Relaxed structures: BaNiO3

In BaNiO3, one Ni atom in 6 was replaced by Cr or Pb. All runs used one cell of 30 atoms, in which the atoms and the lattice relaxed.

BaNiO3 (P63/mmc), relaxed in PBEsol+U (our DFT code):
{"group": "P6_3/mmc", "cell": {"a": 5.588, "c": 4.778}, "sites": [["Ba", "2d", "1/3", "2/3", 0.75], ["Ni", "2a", 0, 0, 0], ["O", "6h", 0.1488, 0.2976, 0.25]]}

Cr substituting for Ni in BaNiO3 (P63/mmc), 1 in 6, spin-polarized, relaxed in HSE06 (our DFT code):
{"group": "R-3", "cell": {"a": 9.808, "c": 14.334}, "sites": [["Ba", "18f", 0.0012, 0.3363, 0.9136], ["Cr", "3a", 0, 0, 0], ["Ni", "3b", 0, 0, 0.5], ["Ni", "6c", 0, 0, 0.1671], ["Ni", "6c", 0, 0, 0.3337], ["O", "18f", 0, 0.1446, 0.7497], ["O", "18f", 0.0002, 0.8553, 0.5832], ["O", "18f", 0.0002, 0.1482, 0.0854]]}

Cr substituting for Ni in BaNiO3 (P63/mmc), 1 in 6, spin-polarized, relaxed in PBEsol (GPAW):
{"group": "R-3", "cell": {"a": 9.741, "c": 14.295}, "sites": [["Ba", "18f", 0.0008, 0.3358, 0.9143], ["Cr", "3a", 0, 0, 0], ["Ni", "3b", 0, 0, 0.5], ["Ni", "6c", 0, 0, 0.1651], ["Ni", "6c", 0, 0, 0.3327], ["O", "18f", 0.0001, 0.1481, 0.7509], ["O", "18f", 0.0001, 0.8521, 0.5836], ["O", "18f", 0.0002, 0.1518, 0.0828]]}

Cr substituting for Ni in BaNiO3 (P63/mmc), 1 in 6, spin-polarized, relaxed in r2SCAN (our DFT code):
{"group": "R-3", "cell": {"a": 9.815, "c": 14.317}, "sites": [["Ba", "18f", 0.0009, 0.3357, 0.9143], ["Cr", "3a", 0, 0, 0], ["Ni", "3b", 0, 0, 0.5], ["Ni", "6c", 0, 0, 0.1661], ["Ni", "6c", 0, 0, 0.3332], ["O", "18f", 0, 0.1461, 0.7502], ["O", "18f", 0.0002, 0.8538, 0.5834], ["O", "18f", 0.0002, 0.1501, 0.0846]]}

Cr substituting for Ni in BaNiO3 (P63/mmc), 1 in 6, spin-polarized, relaxed in PBEsol+U (our DFT code):
{"group": "R-3", "cell": {"a": 9.704, "c": 14.348}, "sites": [["Ba", "18f", 0.0011, 0.336, 0.9134], ["Cr", "3a", 0, 0, 0], ["Ni", "3b", 0, 0, 0.5], ["Ni", "6c", 0, 0, 0.1672], ["Ni", "6c", 0, 0, 0.3337], ["O", "18f", 0.0001, 0.1483, 0.7496], ["O", "18f", 0.0002, 0.1514, 0.085], ["O", "18f", 0.0003, 0.8517, 0.5832]]}

Pb substituting for Ni in BaNiO3 (P63/mmc), 1 in 6, relaxed in HSE06 (our DFT code):
{"group": "R-3", "cell": {"a": 9.879, "c": 14.893}, "sites": [["Ba", "18f", 0.001, 0.344, 0.9089], ["Ni", "3b", 0, 0, 0.5], ["Ni", "6c", 0, 0, 0.1783], ["Ni", "6c", 0, 0, 0.3395], ["O", "18f", 0.0006, 0.8564, 0.58], ["O", "18f", 0.001, 0.1432, 0.7411], ["O", "18f", 0.0014, 0.1543, 0.1022], ["Pb", "3a", 0, 0, 0]]}

Pb substituting for Ni in BaNiO3 (P63/mmc), 1 in 6, relaxed in PBEsol (GPAW):
{"group": "R-3", "cell": {"a": 9.799, "c": 14.957}, "sites": [["Ba", "18f", 0.0002, 0.3428, 0.9098], ["Ni", "3b", 0, 0, 0.5], ["Ni", "6c", 0, 0, 0.1782], ["Ni", "6c", 0, 0, 0.3396], ["O", "18f", 0.0011, 0.157, 0.1027], ["O", "18f", 0.0011, 0.8533, 0.5799], ["O", "18f", 0.0012, 0.1465, 0.7407], ["Pb", "3a", 0, 0, 0]]}

Pb substituting for Ni in BaNiO3 (P63/mmc), 1 in 6, relaxed in r2SCAN (our DFT code):
{"group": "R-3", "cell": {"a": 9.875, "c": 14.925}, "sites": [["Ba", "18f", 0.0004, 0.3427, 0.9103], ["Ni", "3b", 0, 0, 0.5], ["Ni", "6c", 0, 0, 0.1784], ["Ni", "6c", 0, 0, 0.3395], ["O", "18f", 0.0009, 0.8549, 0.58], ["O", "18f", 0.001, 0.1449, 0.7408], ["O", "18f", 0.001, 0.1557, 0.1026], ["Pb", "3a", 0, 0, 0]]}

Pb substituting for Ni in BaNiO3 (P63/mmc), 1 in 6, relaxed in PBEsol+U (our DFT code):
{"group": "R-3", "cell": {"a": 9.768, "c": 14.94}, "sites": [["Ba", "18f", 0.0005, 0.3436, 0.9094], ["Ni", "3b", 0, 0, 0.5], ["Ni", "6c", 0, 0, 0.1785], ["Ni", "6c", 0, 0, 0.3397], ["O", "18f", 0.0011, 0.1577, 0.1029], ["O", "18f", 0.0012, 0.853, 0.5799], ["O", "18f", 0.0013, 0.1471, 0.7406], ["Pb", "3a", 0, 0, 0]]}
